Relaxed structures: HfTaNb2C4

In HfTaNb2C4, every Nb atom was replaced by V, Mo or W. Each began in the structure of HfTaNb2C4, and the atoms and the lattice relaxed within its symmetry.

HfTaNb2C4 (Cmmm), relaxed in r2SCAN+SOC (our DFT code):
{"group": "Cmmm", "cell": {"a": 6.385, "b": 9.014, "c": 3.189}, "sites": [["C", "4h", 0.2438, 0, 0.5], ["C", "4i", 0, 0.2468, 0], ["Hf", "2b", 0, 0.5, 0], ["Nb", "4f", 0.25, 0.25, 0.5], ["Ta", "2a", 0, 0, 0]]}

HfTaNb2C4 (Cmmm), relaxed in MS0 (VASP):
{"group": "Cmmm", "cell": {"a": 6.366, "b": 8.985, "c": 3.179}, "sites": [["C", "4h", 0.2445, 0, 0.5], ["C", "4i", 0, 0.2472, 0], ["Hf", "2b", 0, 0.5, 0], ["Nb", "4f", 0.25, 0.25, 0.5], ["Ta", "2a", 0, 0, 0]]}

HfTaNb2C4 (Cmmm), relaxed in HSE06 (our DFT code):
{"group": "Cmmm", "cell": {"a": 6.356, "b": 8.996, "c": 3.175}, "sites": [["C", "4h", 0.2435, 0, 0.5], ["C", "4i", 0, 0.2468, 0], ["Hf", "2b", 0, 0.5, 0], ["Nb", "4f", 0.25, 0.25, 0.5], ["Ta", "2a", 0, 0, 0]]}

HfTaV2C4 (Cmmm), relaxed in PBEsol (our DFT code):
{"group": "Cmmm", "cell": {"a": 6.166, "b": 8.662, "c": 3.08}, "sites": [["C", "4h", 0.2442, 0, 0.5], ["C", "4i", 0, 0.2472, 0], ["Hf", "2b", 0, 0.5, 0], ["Ta", "2a", 0, 0, 0], ["V", "4f", 0.25, 0.25, 0.5]]}

HfTaV2C4 (Cmmm), relaxed in r2SCAN+SOC (our DFT code):
{"group": "Cmmm", "cell": {"a": 6.202, "b": 8.717, "c": 3.098}, "sites": [["C", "4h", 0.2439, 0, 0.5], ["C", "4i", 0, 0.247, 0], ["Hf", "2b", 0, 0.5, 0], ["Ta", "2a", 0, 0, 0], ["V", "4f", 0.25, 0.25, 0.5]]}

HfTaV2C4 (Cmmm), relaxed in MS0 (VASP):
{"group": "Cmmm", "cell": {"a": 6.182, "b": 8.705, "c": 3.092}, "sites": [["C", "4h", 0.2442, 0, 0.5], ["C", "4i", 0, 0.2471, 0], ["Hf", "2b", 0, 0.5, 0], ["Ta", "2a", 0, 0, 0], ["V", "4f", 0.25, 0.25, 0.5]]}

HfTaV2C4 (Cmmm), relaxed in HSE06 (our DFT code):
{"group": "Cmmm", "cell": {"a": 6.179, "b": 8.673, "c": 3.084}, "sites": [["C", "4h", 0.2434, 0, 0.5], ["C", "4i", 0, 0.2469, 0], ["Hf", "2b", 0, 0.5, 0], ["Ta", "2a", 0, 0, 0], ["V", "4f", 0.25, 0.25, 0.5]]}

HfTaMo2C4 (Cmmm), unstable to distortion according to a learned potential, relaxed in PBEsol (our DFT code):
{"group": "Cmmm", "cell": {"a": 6.264, "b": 8.834, "c": 3.125}, "sites": [["C", "4h", 0.2443, 0, 0.5], ["C", "4i", 0, 0.2469, 0], ["Hf", "2b", 0, 0.5, 0], ["Mo", "4f", 0.25, 0.25, 0.5], ["Ta", "2a", 0, 0, 0]]}

HfTaMo2C4 (Cmmm), unstable to distortion according to a learned potential, relaxed in r2SCAN+SOC (our DFT code):
{"group": "Cmmm", "cell": {"a": 6.298, "b": 8.896, "c": 3.143}, "sites": [["C", "4h", 0.244, 0, 0.5], ["C", "4i", 0, 0.2466, 0], ["Hf", "2b", 0, 0.5, 0], ["Mo", "4f", 0.25, 0.25, 0.5], ["Ta", "2a", 0, 0, 0]]}

HfTaMo2C4 (Cmmm), unstable to distortion according to a learned potential, relaxed in MS0 (VASP):
{"group": "Cmmm", "cell": {"a": 6.283, "b": 8.874, "c": 3.134}, "sites": [["C", "4h", 0.2445, 0, 0.5], ["C", "4i", 0, 0.2469, 0], ["Hf", "2b", 0, 0.5, 0], ["Mo", "4f", 0.25, 0.25, 0.5], ["Ta", "2a", 0, 0, 0]]}

HfTaMo2C4 (Cmmm), unstable to distortion according to a learned potential, relaxed in HSE06 (our DFT code):
{"group": "Cmmm", "cell": {"a": 6.267, "b": 8.868, "c": 3.125}, "sites": [["C", "4h", 0.2437, 0, 0.5], ["C", "4i", 0, 0.2465, 0], ["Hf", "2b", 0, 0.5, 0], ["Mo", "4f", 0.25, 0.25, 0.5], ["Ta", "2a", 0, 0, 0]]}

HfTaW2C4 (Cmmm), unstable to distortion according to a learned potential, relaxed in PBEsol (our DFT code):
{"group": "Cmmm", "cell": {"a": 6.271, "b": 8.821, "c": 3.127}, "sites": [["C", "4h", 0.2447, 0, 0.5], ["C", "4i", 0, 0.2472, 0], ["Hf", "2b", 0, 0.5, 0], ["Ta", "2a", 0, 0, 0], ["W", "4f", 0.25, 0.25, 0.5]]}

HfTaW2C4 (Cmmm), unstable to distortion according to a learned potential, relaxed in r2SCAN+SOC (our DFT code):
{"group": "Cmmm", "cell": {"a": 6.3, "b": 8.869, "c": 3.143}, "sites": [["C", "4h", 0.2445, 0, 0.5], ["C", "4i", 0, 0.2471, 0], ["Hf", "2b", 0, 0.5, 0], ["Ta", "2a", 0, 0, 0], ["W", "4f", 0.25, 0.25, 0.5]]}

HfTaW2C4 (Cmmm), unstable to distortion according to a learned potential, relaxed in MS0 (VASP):
{"group": "Cmmm", "cell": {"a": 6.284, "b": 8.839, "c": 3.133}, "sites": [["C", "4h", 0.2451, 0, 0.5], ["C", "4i", 0, 0.2474, 0], ["Hf", "2b", 0, 0.5, 0], ["Ta", "2a", 0, 0, 0], ["W", "4f", 0.25, 0.25, 0.5]]}

HfTaW2C4 (Cmmm), unstable to distortion according to a learned potential, relaxed in HSE06 (our DFT code):
{"group": "Cmmm", "cell": {"a": 6.273, "b": 8.854, "c": 3.131}, "sites": [["C", "4h", 0.2442, 0, 0.5], ["C", "4i", 0, 0.2468, 0], ["Hf", "2b", 0, 0.5, 0], ["Ta", "2a", 0, 0, 0], ["W", "4f", 0.25, 0.25, 0.5]]}

HfTaW2C4 (Cmmm), held on the lattice of HfTaNb2C4, relaxed in r2SCAN (our DFT code):
{"group": "Cmmm", "cell": {"a": 6.388, "b": 9.016, "c": 3.19}, "sites": [["C", "4h", 0.244, 0, 0.5], ["C", "4i", 0, 0.2468, 0], ["Hf", "2b", 0, 0.5, 0], ["Ta", "2a", 0, 0, 0], ["W", "4f", 0.25, 0.25, 0.5]]}

HfTaW2C4 (Cmmm), held on the lattice of HfTaNb2C4, relaxed in PBEsol (our DFT code):
{"group": "Cmmm", "cell": {"a": 6.346, "b": 8.958, "c": 3.169}, "sites": [["C", "4h", 0.2443, 0, 0.5], ["C", "4i", 0, 0.247, 0], ["Hf", "2b", 0, 0.5, 0], ["Ta", "2a", 0, 0, 0], ["W", "4f", 0.25, 0.25, 0.5]]}

HfTaW2C4 (Cmmm), held on the lattice of HfTaNb2C4, relaxed in r2SCAN+SOC (our DFT code):
{"group": "Cmmm", "cell": {"a": 6.385, "b": 9.014, "c": 3.189}, "sites": [["C", "4h", 0.2441, 0, 0.5], ["C", "4i", 0, 0.2468, 0], ["Hf", "2b", 0, 0.5, 0], ["Ta", "2a", 0, 0, 0], ["W", "4f", 0.25, 0.25, 0.5]]}

HfTaW2C4 (Cmmm), held on the lattice of HfTaNb2C4, relaxed in MS0 (VASP):
{"group": "Cmmm", "cell": {"a": 6.367, "b": 8.985, "c": 3.179}, "sites": [["C", "4h", 0.2447, 0, 0.5], ["C", "4i", 0, 0.2471, 0], ["Hf", "2b", 0, 0.5, 0], ["Ta", "2a", 0, 0, 0], ["W", "4f", 0.25, 0.25, 0.5]]}

HfTaW2C4 (Cmmm), held on the lattice of HfTaNb2C4, relaxed in HSE06 (our DFT code):
{"group": "Cmmm", "cell": {"a": 6.356, "b": 8.995, "c": 3.175}, "sites": [["C", "4h", 0.2438, 0, 0.5], ["C", "4i", 0, 0.2466, 0], ["Hf", "2b", 0, 0.5, 0], ["Ta", "2a", 0, 0, 0], ["W", "4f", 0.25, 0.25, 0.5]]}
